Relaxed structures: Fe5Co6Al

Films of Fe5Co6Al with (001) faces were cut to different thicknesses. Each has the bulk's composition, and bare surfaces. Indices refer to the conventional cell of the ordered crystal (Immm). On the cubic axes of the simpler crystal in which Al and Fe aren't told apart, (001) is of the type {110}. The in-plane lattice was held at the bulk's, and all atoms relaxed.

Fe5Co6Al (Immm), spin-polarized, relaxed in r2SCAN:
{"group": "Immm", "cell": {"a": 4.013, "b": 5.687, "c": 12.048}, "sites": [["Al", "2d", 0, 0.5, 0], ["Co", "4h", 0, 0.2563, 0.5], ["Co", "8l", 0, 0.2467, 0.169], ["Fe", "2a", 0, 0, 0], ["Fe", "4i", 0, 0, 0.3353], ["Fe", "4j", 0, 0.5, 0.3329]]}

The (001) surface of Fe5Co6Al (Immm), 6.0 Å film, spin-polarized, relaxed in PBEsol:
12
Lattice="5.6121 0 0 0 3.9678 0 0 0 17.0122" pbc="T T F"
Fe 2.806 0 6.501
Fe 0 0 6.556
Co 1.424 1.984 6.581
Co 4.188 1.984 6.581
Co 1.447 0 8.506
Co 4.165 0 8.506
Al 0 1.984 8.506
Fe 2.806 1.984 8.506
Co 1.424 1.984 10.431
Co 4.188 1.984 10.431
Fe 0 0 10.456
Fe 2.806 0 10.511

The (001) surface of Fe5Co6Al (Immm), 6.0 Å film, spin-polarized, relaxed in r2SCAN:
12
Lattice="5.6866 0 0 0 4.0135 0 0 0 17.0122" pbc="T T F"
Fe 2.843 0 6.502
Co 1.44 2.007 6.529
Co 4.247 2.007 6.529
Fe 0 0 6.566
Co 1.465 0 8.506
Co 4.222 0 8.506
Al 0 2.007 8.506
Fe 2.843 2.007 8.506
Fe 0 0 10.447
Fe 2.843 0 10.51
Co 1.44 2.007 10.483
Co 4.247 2.007 10.483

The (001) surface of Fe5Co6Al (Immm), 11.9 Å film, spin-polarized, relaxed in PBEsol:
24
Lattice="5.6121 0 0 0 3.9678 0 0 0 22.9656" pbc="T T F"
Fe 0 0 6.544
Fe 2.806 0 6.483
Co 1.426 1.984 6.606
Co 4.186 1.984 6.606
Co 1.439 0 8.499
Co 4.174 0 8.499
Al 0 1.984 8.529
Fe 2.806 1.984 8.486
Fe 0 0 10.471
Fe 2.806 0 10.491
Co 1.42 1.984 10.525
Co 4.193 1.984 10.525
Co 1.387 0 12.44
Co 4.226 0 12.44
Fe 0 1.984 12.475
Fe 2.806 1.984 12.495
Al 2.806 0 14.436
Fe 0 0 14.479
Co 1.367 1.984 14.466
Co 4.245 1.984 14.466
Co 1.38 0 16.359
Co 4.232 0 16.359
Fe 2.806 1.984 16.421
Fe 0 1.984 16.483

The (001) surface of Fe5Co6Al (Immm), 11.9 Å film, spin-polarized, relaxed in r2SCAN:
24
Lattice="5.6866 0 0 0 4.0135 0 0 0 22.9656" pbc="T T F"
Fe 0 0 6.534
Fe 2.843 0 6.46
Co 1.44 2.007 6.5
Co 4.246 2.007 6.5
Fe 2.843 2.007 8.446
Co 1.461 0 8.48
Co 4.225 0 8.48
Al 0 2.007 8.484
Fe 0 0 10.457
Fe 2.843 0 10.486
Co 1.441 2.007 10.51
Co 4.246 2.007 10.51
Co 1.402 0 12.456
Co 4.284 0 12.456
Fe 0 2.007 12.479
Fe 2.843 2.007 12.509
Fe 0 0 14.519
Al 2.843 0 14.482
Co 1.382 2.007 14.486
Co 4.305 2.007 14.486
Fe 2.843 2.007 16.432
Co 1.403 0 16.466
Co 4.284 0 16.466
Fe 0 2.007 16.505

The (001) surface of Fe5Co6Al (Immm), 17.9 Å film, spin-polarized, relaxed in PBEsol:
36
Lattice="5.6121 0 0 0 3.9678 0 0 0 28.919" pbc="T T F"
Fe 0 0 6.536
Fe 2.806 0 6.474
Co 1.427 1.984 6.601
Co 4.186 1.984 6.601
Co 1.438 0 8.496
Co 4.174 0 8.496
Al 0 1.984 8.523
Fe 2.806 1.984 8.477
Fe 0 0 10.467
Fe 2.806 0 10.485
Co 1.419 1.984 10.522
Co 4.193 1.984 10.522
Co 1.388 0 12.452
Co 4.224 0 12.452
Fe 0 1.984 12.466
Fe 2.806 1.984 12.486
Fe 0 0 14.459
Al 2.806 0 14.459
Co 1.373 1.984 14.459
Co 4.239 1.984 14.459
Fe 2.806 1.984 16.433
Co 1.388 0 16.467
Co 4.224 0 16.467
Fe 0 1.984 16.453
Fe 2.806 0 18.434
Co 1.419 1.984 18.397
Co 4.193 1.984 18.397
Fe 0 0 18.452
Co 1.438 0 20.423
Co 4.174 0 20.423
Al 0 1.984 20.396
Fe 2.806 1.984 20.442
Co 1.427 1.984 22.318
Co 4.186 1.984 22.318
Fe 0 0 22.383
Fe 2.806 0 22.445

The (001) surface of Fe5Co6Al (Immm), 17.9 Å film, spin-polarized, relaxed in r2SCAN:
36
Lattice="5.6866 0 0 0 4.0135 0 0 0 28.919" pbc="T T F"
Fe 2.843 0 6.431
Fe 0 0 6.501
Co 1.44 2.007 6.483
Co 4.246 2.007 6.483
Fe 2.843 2.007 8.415
Co 1.46 0 8.452
Co 4.226 0 8.452
Al 0 2.007 8.454
Fe 0 0 10.426
Fe 2.843 0 10.453
Co 1.44 2.007 10.483
Co 4.246 2.007 10.483
Co 1.402 0 12.428
Co 4.285 0 12.428
Fe 0 2.007 12.446
Fe 2.843 2.007 12.476
Fe 0 0 14.459
Al 2.843 0 14.459
Co 1.386 2.007 14.459
Co 4.3 2.007 14.459
Fe 2.843 2.007 16.443
Co 1.402 0 16.491
Co 4.285 0 16.491
Fe 0 2.007 16.473
Co 1.44 2.007 18.436
Co 4.246 2.007 18.436
Fe 0 0 18.493
Fe 2.843 0 18.466
Co 1.46 0 20.467
Co 4.226 0 20.467
Al 0 2.007 20.465
Fe 2.843 2.007 20.504
Fe 0 0 22.418
Co 1.44 2.007 22.436
Co 4.246 2.007 22.436
Fe 2.843 0 22.488
